Relaxed structures: SnGeSSe3

In SnGeSSe3, every Ge atom was replaced by Si, Ti, Zr or Hf. Each began in the structure of SnGeSSe3, and the atoms and the lattice relaxed within its symmetry.

SnSiSSe3 (P3m1), relaxed in PBE+D3(BJ) (VASP):
{"group": "P3m1", "cell": {"a": 3.599, "c": 11.968}, "sites": [["S", "1b", "1/3", "2/3", 0.3882], ["Se", "1b", "1/3", "2/3", 0.8632], ["Se", "1c", "2/3", "1/3", 0.1431], ["Se", "1c", "2/3", "1/3", 0.6093], ["Si", "1a", 0, 0, 0.4928], ["Sn", "1a", 0, 0, 0.0034]]}

SnZrSSe3 (P3m1), relaxed in PBE+D3(BJ) (VASP):
{"group": "P3m1", "cell": {"a": 3.759, "c": 11.976}, "sites": [["S", "1b", "1/3", "2/3", 0.3774], ["Se", "1b", "1/3", "2/3", 0.8661], ["Se", "1c", "2/3", "1/3", 0.1364], ["Se", "1c", "2/3", "1/3", 0.6271], ["Sn", "1a", 0, 0, 0.0013], ["Zr", "1a", 0, 0, 0.4918]]}

SnZrSSe3 (P3m1), held on the lattice of SnGeSSe3, relaxed in PBE+D3(BJ) (VASP):
{"group": "P3m1", "cell": {"a": 3.68, "c": 11.815}, "sites": [["S", "1b", "1/3", "2/3", 0.3725], ["Se", "1b", "1/3", "2/3", 0.8631], ["Se", "1c", "2/3", "1/3", 0.1402], ["Se", "1c", "2/3", "1/3", 0.6309], ["Sn", "1a", 0, 0, 0.0017], ["Zr", "1a", 0, 0, 0.4916]]}
